Computed properties of Rb2InSbTe4 (P2/m)

Rb2InSbTe4 was built from K2YSbTe4 (P2/m) by replacing K by Rb, then replacing Y by In.

How was it computed?
The geometry is from r2SCAN (our DFT code, 500 eV cutoff) under symmetry constraints. Single-point runs followed with the hybrid HSE06 (our DFT code). Values from PBEsol (our DFT code) follow a separate relaxation.

Computing times, on virtual CPUs of a shared AMD EPYC server
Method | k-points | One run
r2SCAN (our DFT code) | 3×5×3 | 54 s on 1 CPU
PBEsol (our DFT code) | 3×5×3 | 29 s on 1 CPU
SCAN (GPAW) | 3×5×3 | not given
MGGAC (VASP) | 3×5×3 | not given
HSE06 (our DFT code) | 2×3×2 | 51 s on 1 CPU
DSH (VASP) | 2×3×2 | not given
One run is the wall time to compute the 8-atom cell from scratch, at fixed geometry with those k-points, plus any analysis of its bands, orbitals and charges, which differs between methods. One run of DSH (VASP) leaves out the run for its permittivity.

Spin-orbit coupling is left out of the properties listed below, though the crystal holds Sb and Te.

Where are the atoms?
data_Rb2InSbTe4
_symmetry_space_group_name_H-M 'P2/m'
_symmetry_Int_Tables_number 10
_cell_length_a 7.711
_cell_length_b 4.466
_cell_length_c 8.951
_cell_angle_alpha 90
_cell_angle_beta 106.84
_cell_angle_gamma 90
loop_
_atom_site_label
_atom_site_fract_x
_atom_site_fract_y
_atom_site_fract_z
Rb1 0 0 0
Rb2 0.5 0.5 0
In1 0 0.5 0.5
Sb1 0.5 0 0.5
Te1 0.2242 0 0.6929
Te2 0.2602 0.5 0.303

What does the calculation predict?
Property | Method and value
Band gap (eV) | r2SCAN gives 0.51, HSE06 gives 0.77, PBEsol gives 0.26
Formation energy (eV/atom) | r2SCAN gives −0.684, PBEsol gives −0.536
Volume per atom (Å³) | r2SCAN gives 36.88, PBEsol gives 35.55
Bulk modulus (GPa) | PBEsol gives 29
Harmonic-mean electron mass (m_e) | r2SCAN gives 0.337
Harmonic-mean hole mass (m_e) | r2SCAN gives 0.83

In r2SCAN the gap is indirect; the valence edge is mainly Te p; the conduction edge is mainly In s and Te p. The hybrid DSH in the program VASP disagrees on the band gap, giving 1.03 eV.

What is known of its stability?
At 0 K, r2SCAN finds no imaginary vibration at the zone centre.